Relaxed structures: Cd2SSe

Biaxial strain was applied to Cd2SSe in the (0001) plane. Positive strain is tensile. Indices refer to the conventional cell of the ordered crystal (P3m1). The atoms and the rest of the lattice relaxed, so that the only stress is the imposed one.

Cd2SSe (P3m1), -1% biaxial strain in the (0001) plane, relaxed in PBEsol (Quantum ESPRESSO):
{"group": "P3m1", "cell": {"a": 4.173, "c": 20.851}, "sites": [["Cd", "1a", 0, 0, 0.5027], ["Cd", "1a", 0, 0, 0.9957], ["Cd", "1b", "1/3", "2/3", 0.343], ["Cd", "1b", "1/3", "2/3", 0.6628], ["Cd", "1c", "2/3", "1/3", 0.1692], ["Cd", "1c", "2/3", "1/3", 0.8223], ["S", "1a", 0, 0, 0.3815], ["S", "1b", "1/3", "2/3", 0.5415], ["S", "1c", "2/3", "1/3", 0.7015], ["Se", "1a", 0, 0, 0.8698], ["Se", "1b", "1/3", "2/3", 0.2167], ["Se", "1c", "2/3", "1/3", 0.0433]]}

Cd2SSe (P3m1), -0.5% biaxial strain in the (0001) plane, relaxed in PBEsol (Quantum ESPRESSO):
{"group": "P3m1", "cell": {"a": 4.194, "c": 20.757}, "sites": [["Cd", "1a", 0, 0, 0.5031], ["Cd", "1a", 0, 0, 0.9961], ["Cd", "1b", "1/3", "2/3", 0.3434], ["Cd", "1b", "1/3", "2/3", 0.6631], ["Cd", "1c", "2/3", "1/3", 0.1696], ["Cd", "1c", "2/3", "1/3", 0.8226], ["S", "1a", 0, 0, 0.3811], ["S", "1b", "1/3", "2/3", 0.5412], ["S", "1c", "2/3", "1/3", 0.7011], ["Se", "1a", 0, 0, 0.8694], ["Se", "1b", "1/3", "2/3", 0.2164], ["Se", "1c", "2/3", "1/3", 0.043]]}

Cd2SSe (P3m1), +0.5% biaxial strain in the (0001) plane, relaxed in PBEsol (Quantum ESPRESSO):
{"group": "P3m1", "cell": {"a": 4.236, "c": 20.568}, "sites": [["Cd", "1a", 0, 0, 0.5037], ["Cd", "1a", 0, 0, 0.9968], ["Cd", "1b", "1/3", "2/3", 0.3441], ["Cd", "1b", "1/3", "2/3", 0.6637], ["Cd", "1c", "2/3", "1/3", 0.1703], ["Cd", "1c", "2/3", "1/3", 0.8233], ["S", "1a", 0, 0, 0.3805], ["S", "1b", "1/3", "2/3", 0.5405], ["S", "1c", "2/3", "1/3", 0.7004], ["Se", "1a", 0, 0, 0.8687], ["Se", "1b", "1/3", "2/3", 0.2157], ["Se", "1c", "2/3", "1/3", 0.0423]]}

Cd2SSe (P3m1), +1% biaxial strain in the (0001) plane, relaxed in PBEsol (Quantum ESPRESSO):
{"group": "P3m1", "cell": {"a": 4.257, "c": 20.475}, "sites": [["Cd", "1a", 0, 0, 0.504], ["Cd", "1a", 0, 0, 0.9972], ["Cd", "1b", "1/3", "2/3", 0.3445], ["Cd", "1b", "1/3", "2/3", 0.664], ["Cd", "1c", "2/3", "1/3", 0.1707], ["Cd", "1c", "2/3", "1/3", 0.8236], ["S", "1a", 0, 0, 0.3801], ["S", "1b", "1/3", "2/3", 0.5401], ["S", "1c", "2/3", "1/3", 0.7], ["Se", "1a", 0, 0, 0.8683], ["Se", "1b", "1/3", "2/3", 0.2154], ["Se", "1c", "2/3", "1/3", 0.042]]}

Cd2SSe (P3m1), +1% biaxial strain in the (0001) plane, other dimensions held, relaxed in PBEsol (Quantum ESPRESSO):
{"group": "P3m1", "cell": {"a": 4.257, "c": 20.661}, "sites": [["Cd", "1a", 0, 0, 0.5036], ["Cd", "1a", 0, 0, 0.9969], ["Cd", "1b", "1/3", "2/3", 0.344], ["Cd", "1b", "1/3", "2/3", 0.6637], ["Cd", "1c", "2/3", "1/3", 0.1703], ["Cd", "1c", "2/3", "1/3", 0.8234], ["S", "1a", 0, 0, 0.3805], ["S", "1b", "1/3", "2/3", 0.5405], ["S", "1c", "2/3", "1/3", 0.7005], ["Se", "1a", 0, 0, 0.8687], ["Se", "1b", "1/3", "2/3", 0.2156], ["Se", "1c", "2/3", "1/3", 0.0422]]}
